Relaxed structures from a DFT study of β-Ga2O3 (C2/m) with Nb on 2.5% of the Ga sites (9.5×10²⁰ cm⁻³); periodic array of neutral dopants, site beside 6 O, at the undoped r2SCAN lattice

They can include metastable forms, forms that only their symmetry keeps from distorting, and reference structures, such as a clean host or a free molecule. Many lattices were held, and may come from another functional.

A doped cell at another concentration (23 Ga, 1 Nb and 36 O atoms, net moment 1.8 μB), relaxed in r2SCAN on the undoped crystal's lattice:
60
Lattice="4.7396 4.5596 5.6432 -4.7396 4.5596 -5.6432 -7.5168 4.5596 5.6385" pbc="T T T"
Ga -4.04 4.554 -3.98
O -3.582 4.555 -2.207
Ga -6.838 7.598 -1.67
O -5.826 6.088 -1.387
Ga -3.921 6.085 -1.06
O -2.034 3.039 -0.358
O -8.16 7.598 -0.35
O -2.043 6.083 -0.342
O -4.079 4.565 0.331
O -4.094 7.6 0.342
O -10.24 9.105 0.341
Ga -2.207 1.52 1.036
Ga -2.208 4.558 1.038
Ga -8.325 6.119 1.041
Ga -8.324 9.078 1.039
Ga -2.217 7.598 1.05
O -0.309 1.511 1.379
O -0.31 4.569 1.378
O -6.406 6.081 1.394
O -0.311 7.599 1.373
O -6.406 9.121 1.392
Ga 0.662 3.041 1.661
Ga -5.355 4.595 1.672
Ga 0.701 6.085 1.663
Ga -5.404 7.601 1.674
O -2.581 3.039 2.199
O -2.594 6.074 2.2
O -8.701 7.6 2.209
O -2.593 9.124 2.2
O -8.739 10.526 2.258
O 1.196 3.04 3.42
O -4.938 4.551 3.446
O 1.158 6.086 3.437
O -4.937 10.647 3.445
O -4.917 7.6 3.451
Ga -2.091 6.062 3.962
Ga -8.218 7.599 3.975
Ga -2.091 9.136 3.961
Ga -8.223 10.619 4.014
O -7.233 12.159 4.216
O -1.086 4.55 4.254
O -7.212 6.088 4.275
O -1.123 7.599 4.281
O -7.212 9.111 4.272
Ga 0.819 4.556 4.583
Ga -5.318 6.062 4.583
Ga 0.806 7.6 4.588
Ga -5.319 9.136 4.584
Ga -5.326 12.158 4.601
O 2.698 4.556 5.302
O -3.423 5.977 5.274
O -3.421 9.218 5.277
O 0.66 6.075 5.974
O -5.532 7.6 5.966
O -5.5 10.651 5.983
Nb -3.558 7.597 6.714
O -1.572 7.601 7.031
Ga -0.615 6.047 7.315
O -4.002 9.236 7.902
Ga -3.484 9.14 9.656

A doped cell (39 Ga, 1 Nb and 60 O atoms, net moment 1.2 μB), relaxed in r2SCAN on the undoped crystal's lattice:
100
Lattice="4.7396 7.5993 5.6432 -4.7396 7.5993 -5.6432 -2.7772 0 11.2817" pbc="T T T"
Ga -4.043 7.597 -3.981
O -3.571 7.598 -2.209
Ga -3.927 6.079 -1.059
Ga -3.92 9.127 -1.062
O -2.037 3.038 -0.357
O -2.034 6.079 -0.359
O -2.037 9.121 -0.357
O -2.046 12.159 -0.335
O -4.085 7.601 0.333
Ga -2.203 4.559 1.032
Ga -2.203 7.6 1.032
Ga -2.216 10.635 1.049
O -0.308 1.517 1.38
O -0.302 4.549 1.371
O -0.302 7.609 1.371
O -0.308 10.642 1.38
O -0.308 13.679 1.37
Ga 0.701 3.03 1.66
Ga 0.655 6.079 1.678
Ga -5.351 7.641 1.678
Ga 0.701 9.128 1.66
Ga 0.697 12.161 1.662
O -2.589 3.048 2.199
O -2.576 6.079 2.193
O -2.589 9.111 2.199
O -2.59 12.156 2.205
O 1.184 3.046 3.431
O 1.201 6.079 3.43
O 1.184 9.113 3.431
O 1.168 12.161 3.434
O -4.938 7.594 3.451
Ga -2.092 3.05 3.967
Ga -2.103 6.079 3.971
Ga -2.092 9.109 3.967
Ga -2.085 12.143 3.963
O -1.09 1.532 4.259
O -1.091 4.567 4.254
O -1.091 7.592 4.254
O -1.09 10.627 4.259
O -1.117 13.679 4.287
Ga 0.812 4.561 4.594
Ga -5.319 6.079 4.608
Ga 0.812 7.598 4.594
Ga -5.31 9.113 4.601
Ga 0.82 10.632 4.581
O -3.417 3.065 5.29
O -3.423 6.079 5.294
O 2.694 7.599 5.308
O -3.417 9.094 5.29
O -3.419 12.074 5.286
O 0.644 3.039 5.984
O 0.643 6.079 5.99
O -5.491 7.592 5.989
O 0.644 9.12 5.984
O 0.655 12.157 5.976
Ga -3.588 4.58 6.687
Ga 2.521 6.079 6.698
Ga -3.588 7.579 6.687
Ga 2.523 9.124 6.692
Ga -3.582 10.567 6.678
O -1.673 1.518 7.026
O -1.679 4.567 7.031
O -1.679 7.592 7.031
O -1.673 10.641 7.026
O -1.606 13.679 7.028
Ga -0.679 3.046 7.297
Ga -0.67 6.079 7.319
Ga -0.679 9.113 7.297
Ga -0.612 12.117 7.321
O -3.96 3.072 7.848
O -3.966 6.079 7.848
O 2.15 7.602 7.848
O -3.96 9.087 7.848
O -3.951 12.067 7.887
O -0.201 3.023 9.071
O -0.191 6.079 9.104
O -0.201 9.136 9.071
O -0.198 12.164 9.094
Ga -3.482 3.046 9.619
Ga -3.48 6.079 9.616
Ga 2.654 7.616 9.607
Ga -3.482 9.113 9.619
Ga -3.481 12.137 9.674
O -2.473 1.534 9.915
O -2.478 4.562 9.906
O -2.478 7.597 9.906
O -2.473 10.625 9.915
O -2.489 13.679 9.863
Ga -0.581 4.527 10.21
Ga -0.581 7.632 10.21
Ga -0.571 10.645 10.244
O 1.321 7.684 10.929
O -0.742 3.033 11.633
O -0.765 6.079 11.644
O -0.742 9.125 11.633
O -0.751 12.166 11.632
Ga 1.157 9.191 12.321
Nb 1.178 6.079 12.365
O 0.789 7.691 13.53
Ga 1.259 7.622 15.317

A doped cell (39 Ga, 1 Nb and 60 O atoms, net moment 1 μB), relaxed in r2SCAN on the undoped crystal's lattice:
100
Lattice="4.7396 7.5993 5.6432 -4.7396 7.5993 -5.6432 -2.7772 0 11.2817" pbc="T T T"
Ga -4.032 7.598 -3.977
O -3.546 7.597 -2.205
Ga -3.9 6.079 -1.046
Ga -3.899 9.107 -1.044
O -2.011 3.052 -0.338
O -2.01 6.079 -0.346
O -2.011 9.107 -0.338
O -2.036 12.141 -0.322
O -4.074 7.599 0.353
Ga -2.181 4.576 1.05
Ga -2.181 7.582 1.05
Ga -2.181 10.622 1.07
O -0.275 1.53 1.383
O -0.236 4.625 1.414
O -0.236 7.534 1.414
O -0.275 10.629 1.383
O -0.291 13.679 1.379
Ga 0.723 3.038 1.684
Ga -5.393 7.602 1.666
Ga 0.723 9.121 1.684
Ga 0.707 12.16 1.666
Nb 1.054 6.079 1.771
O -2.519 3.063 2.212
O -2.561 6.079 2.213
O -2.519 9.096 2.212
O -2.543 12.146 2.216
O -4.935 7.593 3.437
O 1.193 12.161 3.438
O 1.189 3.057 3.466
O 1.189 9.102 3.466
O 1.246 6.079 3.626
Ga -2.087 3.048 3.995
Ga -2.102 6.079 3.989
Ga -2.087 9.111 3.995
Ga -2.044 12.147 3.976
O -1.068 1.537 4.284
O -1.077 4.57 4.28
O -1.077 7.589 4.28
O -1.068 10.622 4.284
O -1.072 13.679 4.285
Ga -5.335 6.079 4.585
Ga -5.332 9.1 4.589
Ga 0.841 10.651 4.599
Ga 0.796 4.507 4.725
Ga 0.796 7.652 4.725
O -3.433 3.037 5.288
O -3.433 6.079 5.294
O 2.704 7.617 5.321
O -3.433 9.122 5.288
O -3.402 12.145 5.267
O 0.646 3.009 6.032
O 0.642 6.079 6.044
O -5.496 7.595 5.979
O 0.646 9.15 6.032
O 0.666 12.16 5.996
Ga -3.616 4.557 6.681
Ga 2.543 6.079 6.718
Ga -3.616 7.602 6.681
Ga 2.559 9.136 6.713
Ga -3.631 10.643 6.671
O -1.729 1.479 7.033
O -1.707 4.542 7.014
O -1.707 7.617 7.014
O -1.729 10.68 7.033
O -1.662 13.679 7.036
Ga -0.73 3.007 7.295
Ga -0.734 6.079 7.285
Ga -0.73 9.152 7.295
Ga -0.653 12.156 7.309
O -3.986 3.028 7.839
O -3.961 6.079 7.845
O -3.986 9.131 7.839
O -4.125 12.232 7.806
O 2.196 7.612 7.859
O -0.186 6.079 9.024
O -0.201 3.001 9.05
O -0.201 9.158 9.05
O -0.195 12.166 9.08
Ga -3.48 3.036 9.609
Ga -3.464 6.079 9.613
Ga 2.695 7.611 9.619
Ga -3.48 9.123 9.609
Ga -3.537 12.168 9.586
O -2.503 1.493 9.858
O -2.464 4.552 9.894
O -2.464 7.607 9.894
O -2.503 10.666 9.858
O -2.513 13.679 9.855
Ga -0.539 4.532 10.139
Ga -0.539 7.627 10.139
Ga -0.592 10.658 10.232
O 1.338 7.613 10.91
O -0.653 6.079 11.469
O -0.76 3.044 11.607
O -0.76 9.114 11.607
O -0.756 12.163 11.622
Ga 1.247 6.079 12.234
Ga 1.108 9.115 12.314
O 0.615 7.527 13.449
Ga 1.203 7.59 15.229
